Relaxed structures: Hf2CoAu

Films of Hf2CoAu were cut with (001), (010) or (100) faces. Each has the bulk's composition, and bare surfaces. Indices refer to the conventional cell of the ordered crystal (P21/m). The in-plane lattice was held at the bulk's, and all atoms relaxed.

Hf2CoAu (P21/m), relaxed in PBEsol:
{"group": "P2_1/m", "cell": {"a": 5.493, "b": 4.166, "c": 6.667, "beta": 113.83}, "sites": [["Au", "2e", 0.3997, 0.25, 0.7151], ["Co", "2e", 0.1288, 0.75, 0.7985], ["Hf", "2e", 0.1655, 0.75, 0.4114], ["Hf", "2e", 0.2543, 0.25, 0.0756]]}

The (001) surface of Hf2CoAu (P21/m), 12.2 Å film, relaxed in r2SCAN:
16
Lattice="5.5318 0 0 0 4.1756 0 0 0 24.1173" pbc="T T F"
Hf 3.063 1.044 6.585
Au 0.28 1.044 7.177
Co 3.941 3.132 7.729
Hf 1.558 3.132 8.516
Hf 4.011 1.044 9.432
Co 1.579 1.044 10.265
Au 5.361 3.132 10.751
Hf 2.618 3.132 11.505
Hf 0.305 1.044 12.612
Au 3.094 1.044 13.366
Co 1.344 3.132 13.852
Hf 4.443 3.132 14.685
Hf 1.365 1.044 15.602
Co 4.514 1.044 16.388
Au 2.643 3.132 16.94
Hf 5.392 3.132 17.533

The (001) surface of Hf2CoAu (P21/m), 12.2 Å film, relaxed in PBEsol:
16
Lattice="5.4927 0 0 0 4.166 0 0 0 24.1173" pbc="T T F"
Hf 3.04 1.042 6.634
Au 0.278 1.042 7.216
Co 3.93 3.125 7.78
Hf 1.54 3.125 8.542
Hf 3.985 1.042 9.463
Co 1.552 1.042 10.279
Au 5.323 3.125 10.768
Hf 2.6 3.125 11.511
Hf 0.302 1.042 12.606
Au 3.071 1.042 13.35
Co 1.35 3.125 13.839
Hf 4.41 3.125 14.655
Hf 1.362 1.042 15.575
Co 4.465 1.042 16.337
Au 2.625 3.125 16.902
Hf 5.355 3.125 17.483

The (010) surface of Hf2CoAu (P21/m), 8.3 Å film, relaxed in r2SCAN:
16
Lattice="6.7491 -0.0077 0 -2.2523 5.0526 0 0 0 19.2496" pbc="T T F"
Au 0.675 2.918 6.428
Hf 4.606 3.619 6.567
Co 5.11 0.545 6.696
Hf 2.54 0.716 6.71
Hf -0.059 1.219 8.467
Co -0.666 4.315 8.486
Hf 2.122 4.174 8.614
Au 4.003 2.072 8.669
Hf 2.375 0.871 10.635
Au 0.494 2.973 10.581
Co 5.163 0.73 10.763
Hf 4.556 3.825 10.783
Hf 1.957 4.329 12.54
Co -0.613 4.5 12.554
Hf -0.11 1.426 12.682
Au 3.822 2.126 12.822

The (010) surface of Hf2CoAu (P21/m), 8.3 Å film, relaxed in PBEsol:
16
Lattice="6.6674 0.0001 0 -2.2193 5.0244 0 0 0 19.2496" pbc="T T F"
Au 0.675 2.915 6.428
Hf 4.544 3.613 6.563
Co 5.052 0.566 6.702
Hf 2.501 0.715 6.695
Hf -0.035 1.223 8.472
Co -0.651 4.277 8.491
Hf 2.096 4.162 8.617
Au 3.957 2.065 8.662
Hf 2.352 0.863 10.632
Au 0.492 2.959 10.587
Co 5.099 0.748 10.758
Hf 4.483 3.802 10.778
Co -0.604 4.458 12.547
Hf 1.947 4.31 12.555
Hf -0.095 1.412 12.687
Au 3.773 2.109 12.821

The (100) surface of Hf2CoAu (P21/m), 10.0 Å film, relaxed in r2SCAN:
16
Lattice="4.1756 0 0 0 6.7491 0 0 0 22.0404" pbc="T T F"
Au 3.132 0.587 6.543
Hf 3.132 4.591 7.304
Hf 1.044 2.08 7.725
Co 1.044 6.117 7.863
Co 3.132 2.864 9.109
Hf 3.132 0.184 9.345
Hf 1.044 4.459 9.729
Au 1.044 1.714 10.553
Au 3.132 5.044 11.487
Hf 3.132 2.299 12.312
Hf 1.044 6.574 12.696
Co 1.044 3.895 12.931
Co 3.132 0.641 14.178
Hf 3.132 4.679 14.316
Hf 1.044 2.168 14.737
Au 1.044 6.172 15.497

The (100) surface of Hf2CoAu (P21/m), 10.0 Å film, relaxed in PBEsol:
16
Lattice="4.166 0 0 0 6.6674 0 0 0 22.0404" pbc="T T F"
Au 3.125 0.629 6.574
Hf 3.125 4.545 7.326
Hf 1.042 2.081 7.739
Co 1.042 6.08 7.875
Co 3.125 2.859 9.16
Hf 3.125 0.203 9.355
Hf 1.042 4.439 9.733
Au 1.042 1.71 10.559
Au 3.125 4.966 11.481
Hf 3.125 2.237 12.307
Hf 1.042 6.474 12.685
Co 1.042 3.817 12.88
Co 3.125 0.596 14.166
Hf 3.125 4.596 14.302
Hf 1.042 2.132 14.714
Au 1.042 6.048 15.466
